Relaxed structures: GeSiCSn

In GeSiCSn, every Ge atom was replaced by Hf or Ta. Each began in the structure of GeSiCSn, and the atoms and the lattice relaxed within its symmetry.

HfSiCSn (P3m1), unstable to distortion according to a learned potential, relaxed in PBEsol (VASP):
{"group": "P3m1", "cell": {"a": 3.221, "c": 23.624}, "sites": [["C", "1a", 0, 0, 0.3806], ["C", "1a", 0, 0, 0.9165], ["C", "1c", "2/3", "1/3", 0.0196], ["Hf", "1b", "1/3", "2/3", 0.2119], ["Hf", "1b", "1/3", "2/3", 0.5433], ["Hf", "1c", "2/3", "1/3", 0.7473], ["Si", "1a", 0, 0, 0.4559], ["Si", "1a", 0, 0, 0.9944], ["Si", "1b", "1/3", "2/3", 0.6557], ["Sn", "1b", "1/3", "2/3", 0.3363], ["Sn", "1c", "2/3", "1/3", 0.1121], ["Sn", "1c", "2/3", "1/3", 0.8726]]}

TaSiCSn (P3m1), unstable to distortion according to a learned potential, relaxed in PBEsol (VASP):
{"group": "P3m1", "cell": {"a": 3.151, "c": 23.003}, "sites": [["C", "1a", 0, 0, 0.3837], ["C", "1a", 0, 0, 0.9135], ["C", "1c", "2/3", "1/3", 0.0197], ["Si", "1a", 0, 0, 0.4613], ["Si", "1a", 0, 0, 0.9929], ["Si", "1b", "1/3", "2/3", 0.6561], ["Sn", "1b", "1/3", "2/3", 0.3349], ["Sn", "1c", "2/3", "1/3", 0.1143], ["Sn", "1c", "2/3", "1/3", 0.8665], ["Ta", "1b", "1/3", "2/3", 0.2138], ["Ta", "1b", "1/3", "2/3", 0.5453], ["Ta", "1c", "2/3", "1/3", 0.7442]]}

HfSiCSn (P3m1), held on the lattice of GeSiCSn, relaxed in PBEsol (VASP):
{"group": "P3m1", "cell": {"a": 3.687, "c": 18.684}, "sites": [["C", "1a", 0, 0, 0.2723], ["C", "1a", 0, 0, 0.9076], ["C", "1c", "2/3", "1/3", 0.0239], ["Hf", "1b", "1/3", "2/3", 0.2429], ["Hf", "1b", "1/3", "2/3", 0.5382], ["Hf", "1c", "2/3", "1/3", 0.7288], ["Si", "1a", 0, 0, 0.004], ["Si", "1a", 0, 0, 0.4637], ["Si", "1b", "1/3", "2/3", 0.6674], ["Sn", "1b", "1/3", "2/3", 0.3849], ["Sn", "1c", "2/3", "1/3", 0.1366], ["Sn", "1c", "2/3", "1/3", 0.876]]}
